Relaxed structures: Cu6Ge

Hydrostatic pressure was applied to Cu6Ge. The atoms and the lattice relaxed at each pressure.

Cu6Ge (R-3m), at 2 GPa, relaxed in r2SCAN (VASP):
{"group": "R-3m", "cell": {"a": 4.061, "c": 17.445}, "sites": [["Cu", "6c", 0, 0, 0.1432], ["Cu", "6c", 0, 0, 0.2853], ["Cu", "6c", 0, 0, 0.4309], ["Ge", "3a", 0, 0, 0]]}

Cu6Ge (R-3m), at 2 GPa, relaxed in PBEsol (VASP):
{"group": "R-3m", "cell": {"a": 4.048, "c": 17.387}, "sites": [["Cu", "6c", 0, 0, 0.1434], ["Cu", "6c", 0, 0, 0.2854], ["Cu", "6c", 0, 0, 0.431], ["Ge", "3a", 0, 0, 0]]}

Cu6Ge (R-3m), at 4 GPa, relaxed in r2SCAN (VASP):
{"group": "R-3m", "cell": {"a": 4.045, "c": 17.373}, "sites": [["Cu", "6c", 0, 0, 0.1432], ["Cu", "6c", 0, 0, 0.2853], ["Cu", "6c", 0, 0, 0.4308], ["Ge", "3a", 0, 0, 0]]}

Cu6Ge (R-3m), at 4 GPa, relaxed in PBEsol (VASP):
{"group": "R-3m", "cell": {"a": 4.032, "c": 17.317}, "sites": [["Cu", "6c", 0, 0, 0.1433], ["Cu", "6c", 0, 0, 0.2854], ["Cu", "6c", 0, 0, 0.4309], ["Ge", "3a", 0, 0, 0]]}

Cu6Ge (R-3m), at 6 GPa, relaxed in r2SCAN (VASP):
{"group": "R-3m", "cell": {"a": 4.029, "c": 17.309}, "sites": [["Cu", "6c", 0, 0, 0.1431], ["Cu", "6c", 0, 0, 0.2854], ["Cu", "6c", 0, 0, 0.4308], ["Ge", "3a", 0, 0, 0]]}

Cu6Ge (R-3m), at 6 GPa, relaxed in PBEsol (VASP):
{"group": "R-3m", "cell": {"a": 4.017, "c": 17.252}, "sites": [["Cu", "6c", 0, 0, 0.1433], ["Cu", "6c", 0, 0, 0.2854], ["Cu", "6c", 0, 0, 0.4308], ["Ge", "3a", 0, 0, 0]]}
